Crystal record: Mg3CdH2F6 (C2/m)

This crystal was modelled from Mg3CdF8 (Cmmm; itself made from MgF2 by substitution) by replacing 25% of the F by H in an ordered pattern.

We optimised the atoms and lattice with plane-wave PBEsol in VASP, keeping the symmetry. We then ran the hybrid HSE06@PBE (GPAW) on the result. For comparison we relaxed it with the machine-learned potential SevenNet-0.

Computing times, on virtual CPUs of a shared server
Method | k-points | One run
PBEsol (VASP) | 5×5×4 | not given
GLLB-SC (GPAW) | 5×5×4 | 2.9 min on 2 CPUs
HSE06@PBE (GPAW) | 3×3×2 | 2.4 min on 2 CPUs
SevenNet-0 | n/a | under 1 s on 1 CPU
One run is the wall time to compute the 12-atom cell from scratch, at fixed geometry with those k-points, plus any analysis of its bands, orbitals and charges, which differs between methods.

The HSE06@PBE k-mesh misses a band edge, which was reached by a step of 0.19 eV along the PBEsol bands. In PBEsol, the conduction edge lies off the points of symmetry and was only roughly located, which at times puts the electron mass 10% or more off.

Property | Method and value
Band gap (eV) | PBEsol gives 4.85, HSE06@PBE gives 6.54
Formation energy (eV/atom) | PBEsol gives −2.443, SevenNet-0 gives −2.337
Volume per atom (Å³) | PBEsol gives 12.06, SevenNet-0 gives 13.20
Bulk modulus (GPa) | SevenNet-0 gives 32
Harmonic-mean electron mass (m_e) | PBEsol gives 1.532

In PBEsol the gap is indirect; the valence edge is mainly F p and H s.

At 0 K, SevenNet-0 finds no imaginary vibration in a supercell of 48 atoms.

The crystal is monoclinic (C2/m). Its primitive cell in extended XYZ format, in Å:
12
Lattice="3.4114 -0.1239 3.465 3.4114 -0.1239 -3.465 -0.2314 6.1311 0" pbc="T T T"
F 3.411 -0.124 -1.351
F 3.411 -0.124 1.351
F 1.422 1.252 0
F 3.296 2.942 -1.205
F 5.169 4.631 0
F 3.296 2.942 1.205
H 5.534 1.391 0
H 1.058 4.492 0
Mg 3.35 1.384 0
Mg 0 0 0
Mg 3.241 4.499 0
Cd -0.116 3.066 0

Cd has 4 F at 2.26 to 2.38 and 2 H at 1.85 Å.